Relaxed structures: Yb2MnS4

In Yb2MnS4, one S atom in 16 was replaced by O or P. All runs used one cell of 28 atoms, in which the atoms and the lattice relaxed.

Yb2MnS4 (I41/amd), spin-polarized, relaxed in PBEsol (VASP):
{"group": "I4_1/amd", "origin": 2, "cell": {"a": 7.623, "c": 10.785}, "sites": [["Mn", "4b", 0, 0.25, 0.375], ["S", "16h", 0, 0.0065, 0.7534], ["Yb", "8c", 0, 0, 0]]}

O substituting for S in Yb2MnS4 (I41/amd), 1 in 16, spin-polarized, relaxed in PBEsol (VASP):
28
Lattice="0.0004 -5.3295 -5.3295 0 -5.3385 5.3385 -10.6714 0.0005 0.0005" pbc="T T T"
S -4.002 -6.61 -3.992
S -6.633 -4.029 -4.029
Yb -3.988 -3.962 -3.962
S -1.329 -3.997 -3.997
Mn -2.615 -7.913 -2.574
Mn -7.946 -2.637 -2.637
O -1.558 -1.577 -1.577
Yb -9.435 -6.699 -1.36
S -6.762 -6.71 -1.371
S -4.002 -9.331 -1.272
S -9.355 -4.028 -1.318
S -3.943 -3.929 -1.318
Yb -1.306 -3.8 -1.312
S -6.495 -1.318 -1.318
Yb -3.756 -1.291 -1.291
S -1.356 -6.508 -1.17
Mn -0.256 -0.235 -0.235
Mn -5.328 -5.361 -0.023
S -9.355 -6.657 1.311
Yb -9.318 -4.014 1.324
S -9.372 -1.359 1.285
Yb -6.675 -1.338 1.305
S -3.943 -6.657 1.409
S -6.683 -3.978 1.36
S -1.296 -3.987 1.351
Yb -1.306 -6.651 1.538
S -9.372 -4.053 3.979
Yb -6.675 -4.033 4

P substituting for S in Yb2MnS4 (I41/amd), 1 in 16, spin-polarized, relaxed in PBEsol (VASP):
28
Lattice="-0.0041 -5.3837 -5.3837 0 -5.3813 5.3813 -10.7821 -0.0041 -0.0041" pbc="T T T"
S -6.703 -4.073 -4.073
S -9.408 -6.757 -4.012
Yb -4.04 -4.046 -4.046
S -1.37 -4.016 -4.016
Mn -8.096 -2.695 -2.695
S -9.408 -9.394 -1.376
S -6.78 -6.765 -1.384
Yb -9.44 -6.733 -1.352
S -4.014 -4.015 -1.387
Yb -4.046 -1.354 -1.354
S -1.321 -6.698 -1.317
S -9.467 -4.081 -1.315
Yb -1.35 -4.037 -1.349
S -6.711 -1.318 -1.318
P -1.326 -1.316 -1.316
Mn -5.395 -5.389 -0.008
Mn -0.005 -0.005 -0.005
S -9.467 -6.696 1.3
Yb -1.35 -6.73 1.344
S -1.317 -4.069 1.312
Yb -9.443 -4.039 1.342
Yb -6.742 -1.348 1.341
S -4.088 -1.32 1.313
S -4.014 -6.768 1.366
S -6.781 -4.008 1.373
Mn -2.696 -2.693 2.689
Yb -6.742 -4.04 4.033
S -4.088 -4.068 4.062
